Crystal record: Sr3MgNb2O9 (P-3m1)

This crystal was derived from Ba3MgNb2O9 (P-3m1) by replacing Ba by Sr.

Method
Structure relaxed by PBE in our DFT code. Also run on that structure: the hybrid HSE06@PBE (GPAW). Relaxed separately: the machine-learned potential SevenNet-l3i5.

Computing times, on virtual CPUs of a shared Intel Xeon (Granite Rapids) server
Method | k-points | One run
PBE (our DFT code) | 5×5×3 | 11 s on 1 CPU
r2SCAN (our DFT code) | 5×5×3 | 28 s on 1 CPU
HSE06@PBE (GPAW) | 3×3×2 | not given
SevenNet-l3i5 | n/a | 1.4 s on 1 CPU
One run is the wall time to compute the 15-atom cell from scratch, at fixed geometry with those k-points, plus any analysis of its bands, orbitals and charges, which differs between methods.

A machine-learned potential finds that this structure, once disturbed, distorts and gains at least 11 meV per atom.

Properties
Property | PBE | HSE06@PBE | SevenNet-l3i5
Band gap (eV) | 2.81 | 4.66 | n/a
Formation energy (eV/atom) | −2.920 | n/a | −2.862
Volume per atom (Å³) | 13.16 | n/a | 13.37
Bulk modulus (GPa) | 135 | n/a | 133

In PBE the gap is indirect; the valence edge is mainly O p; the conduction edge is mainly Nb d.

Experiment
The measured lattice constant a is 5.681 Å (Thirumal et al., 2000), while PBE gives 5.705 Å. The measured lattice constant c is 6.942 Å (Thirumal et al., 2000), while PBE gives 7.004 Å. The measured volume per atom is 12.94 Å³ (Thirumal et al., 2000), while PBE gives 13.16 Å³.

Stability
At 0 K, PBE finds it unstable, with imaginary vibration at the zone centre (down to 60i cm⁻¹).

Structure
data_Sr3MgNb2O9
_symmetry_space_group_name_H-M 'P-3m1'
_symmetry_Int_Tables_number 164
_cell_length_a 5.705
_cell_length_b 5.705
_cell_length_c 7.004
_cell_angle_alpha 90
_cell_angle_beta 90
_cell_angle_gamma 120
loop_
_atom_site_label
_atom_site_fract_x
_atom_site_fract_y
_atom_site_fract_z
O1 0.1693 0.3386 0.3277
O2 0 0.5 0
Mg1 0 0 0.5
Nb1 0.3333 0.6667 0.181
Sr1 0 0 0
Sr2 0.6667 0.3333 0.3307